Relaxed structures: Pt2Si

In Pt2Si, one Pt atom in 16 was replaced by Mn, Zn or Ag. All runs used one cell of 24 atoms, in which the atoms and the lattice relaxed.

Mn substituting for Pt in Pt2Si (I4/mmm), 1 in 16, relaxed in r2SCAN:
{"group": "F-43m", "cell": {"a": 11.339}, "sites": [["Mn", "4c", 0.25, 0.25, 0.25], ["Pt", "4a", 0, 0, 0], ["Pt", "4b", 0, 0, 0.5], ["Pt", "4d", 0.25, 0.25, 0.75], ["Pt", "24f", 0, 0, 0.2509], ["Pt", "24g", 0.0005, 0.25, 0.75], ["Si", "16e", 0.1255, 0.1255, 0.8745], ["Si", "16e", 0.1311, 0.1311, 0.3689]]}

Mn substituting for Pt in Pt2Si (I4/mmm), 1 in 16, relaxed in PBEsol:
{"group": "I-4m2", "cell": {"a": 7.991, "c": 11.304}, "sites": [["Mn", "2a", 0, 0, 0], ["Pt", "2b", 0, 0, 0.5], ["Pt", "2c", 0, 0.5, 0.25], ["Pt", "2d", 0, 0.5, 0.75], ["Pt", "4e", 0, 0, 0.2507], ["Pt", "4f", 0, 0.5, 0.501], ["Pt", "8g", 0.2493, 0.2493, 0.5], ["Pt", "8h", 0.249, 0.251, 0.75], ["Si", "8i", 0, 0.2383, 0.8809], ["Si", "8i", 0, 0.2492, 0.3754]]}

Mn substituting for Pt in Pt2Si (I4/mmm), 1 in 16, relaxed in HSE06:
{"group": "F-43m", "cell": {"a": 11.305}, "sites": [["Mn", "4c", 0.25, 0.25, 0.25], ["Pt", "4a", 0, 0, 0], ["Pt", "4b", 0, 0, 0.5], ["Pt", "4d", 0.25, 0.25, 0.75], ["Pt", "24f", 0, 0, 0.249], ["Pt", "24g", 0.0008, 0.25, 0.75], ["Si", "16e", 0.1256, 0.1256, 0.6256], ["Si", "16e", 0.1322, 0.1322, 0.1322]]}

Mn substituting for Pt in Pt2Si (I4/mmm), 1 in 16, relaxed in HSEsol:
{"group": "F-43m", "cell": {"a": 11.232}, "sites": [["Mn", "4b", 0, 0, 0.5], ["Pt", "4a", 0, 0, 0], ["Pt", "4c", 0.25, 0.25, 0.25], ["Pt", "4d", 0.25, 0.25, 0.75], ["Pt", "24f", 0, 0, 0.249], ["Pt", "24g", 0.0011, 0.25, 0.75], ["Si", "16e", 0.1178, 0.1178, 0.6178], ["Si", "16e", 0.1245, 0.1245, 0.1245]]}

Zn substituting for Pt in Pt2Si (I4/mmm), 1 in 16, relaxed in r2SCAN:
{"group": "I-4m2", "cell": {"a": 7.867, "c": 12.01}, "sites": [["Pt", "2b", 0, 0, 0.5], ["Pt", "2c", 0, 0.5, 0.25], ["Pt", "2d", 0, 0.5, 0.75], ["Pt", "4e", 0, 0, 0.2497], ["Pt", "4f", 0, 0.5, 0.0014], ["Pt", "8g", 0.2438, 0.2438, 0], ["Pt", "8h", 0.2488, 0.2512, 0.25], ["Si", "8i", 0, 0.2496, 0.3762], ["Si", "8i", 0, 0.2547, 0.8715], ["Zn", "2a", 0, 0, 0]]}

Zn substituting for Pt in Pt2Si (I4/mmm), 1 in 16, relaxed in PBEsol:
{"group": "I-4m2", "cell": {"a": 7.836, "c": 11.986}, "sites": [["Pt", "2b", 0, 0, 0.5], ["Pt", "2c", 0, 0.5, 0.25], ["Pt", "2d", 0, 0.5, 0.75], ["Pt", "4e", 0, 0, 0.2502], ["Pt", "4f", 0, 0.5, 0.0012], ["Pt", "8g", 0.244, 0.244, 0], ["Pt", "8h", 0.2488, 0.2512, 0.25], ["Si", "8i", 0, 0.2499, 0.3763], ["Si", "8i", 0, 0.2542, 0.8716], ["Zn", "2a", 0, 0, 0]]}

Zn substituting for Pt in Pt2Si (I4/mmm), 1 in 16, relaxed in HSE06:
{"group": "I-4m2", "cell": {"a": 7.829, "c": 12.059}, "sites": [["Pt", "2b", 0, 0, 0.5], ["Pt", "2c", 0, 0.5, 0.25], ["Pt", "2d", 0, 0.5, 0.75], ["Pt", "4e", 0, 0, 0.2508], ["Pt", "4f", 0, 0.5, 0.0018], ["Pt", "8g", 0.2438, 0.2438, 0], ["Pt", "8h", 0.2488, 0.2512, 0.25], ["Si", "8i", 0, 0.2501, 0.376], ["Si", "8i", 0, 0.2561, 0.8708], ["Zn", "2a", 0, 0, 0]]}

Zn substituting for Pt in Pt2Si (I4/mmm), 1 in 16, relaxed in HSEsol:
{"group": "I-4m2", "cell": {"a": 7.779, "c": 11.977}, "sites": [["Pt", "2b", 0, 0, 0.5], ["Pt", "2c", 0, 0.5, 0.25], ["Pt", "2d", 0, 0.5, 0.75], ["Pt", "4e", 0, 0, 0.2513], ["Pt", "4f", 0, 0.5, 0.0014], ["Pt", "8g", 0.2439, 0.2439, 0], ["Pt", "8h", 0.2488, 0.2512, 0.25], ["Si", "8i", 0, 0.2504, 0.3761], ["Si", "8i", 0, 0.2553, 0.8708], ["Zn", "2a", 0, 0, 0]]}

Ag substituting for Pt in Pt2Si (I4/mmm), 1 in 16, relaxed in r2SCAN:
{"group": "I-4m2", "cell": {"a": 7.868, "c": 12.091}, "sites": [["Ag", "2a", 0, 0, 0], ["Pt", "2b", 0, 0, 0.5], ["Pt", "2c", 0, 0.5, 0.25], ["Pt", "2d", 0, 0.5, 0.75], ["Pt", "4e", 0, 0, 0.249], ["Pt", "4f", 0, 0.5, 0.0029], ["Pt", "8g", 0.2488, 0.2488, 0], ["Pt", "8h", 0.2493, 0.2507, 0.25], ["Si", "8i", 0, 0.249, 0.3749], ["Si", "8i", 0, 0.2582, 0.8722]]}

Ag substituting for Pt in Pt2Si (I4/mmm), 1 in 16, relaxed in PBEsol:
{"group": "I-4m2", "cell": {"a": 7.835, "c": 12.061}, "sites": [["Ag", "2a", 0, 0, 0], ["Pt", "2b", 0, 0, 0.5], ["Pt", "2c", 0, 0.5, 0.25], ["Pt", "2d", 0, 0.5, 0.75], ["Pt", "4e", 0, 0, 0.2492], ["Pt", "4f", 0, 0.5, 0.0027], ["Pt", "8g", 0.2488, 0.2488, 0], ["Pt", "8h", 0.2494, 0.2506, 0.25], ["Si", "8i", 0, 0.2491, 0.3749], ["Si", "8i", 0, 0.2574, 0.8724]]}

Ag substituting for Pt in Pt2Si (I4/mmm), 1 in 16, relaxed in HSE06:
{"group": "I-4m2", "cell": {"a": 7.843, "c": 12.088}, "sites": [["Ag", "2a", 0, 0, 0], ["Pt", "2b", 0, 0, 0.5], ["Pt", "2c", 0, 0.5, 0.25], ["Pt", "2d", 0, 0.5, 0.75], ["Pt", "4e", 0, 0, 0.2496], ["Pt", "4f", 0, 0.5, 0.0034], ["Pt", "8g", 0.2491, 0.2491, 0], ["Pt", "8h", 0.2494, 0.2506, 0.25], ["Si", "8i", 0, 0.2489, 0.3748], ["Si", "8i", 0, 0.2588, 0.872]]}

Ag substituting for Pt in Pt2Si (I4/mmm), 1 in 16, relaxed in HSEsol:
{"group": "I-4m2", "cell": {"a": 7.791, "c": 12.01}, "sites": [["Ag", "2a", 0, 0, 0], ["Pt", "2b", 0, 0, 0.5], ["Pt", "2c", 0, 0.5, 0.25], ["Pt", "2d", 0, 0.5, 0.75], ["Pt", "4e", 0, 0, 0.2499], ["Pt", "4f", 0, 0.5, 0.0031], ["Pt", "8g", 0.2489, 0.2489, 0], ["Pt", "8h", 0.2494, 0.2506, 0.25], ["Si", "8i", 0, 0.2491, 0.3749], ["Si", "8i", 0, 0.258, 0.8721]]}
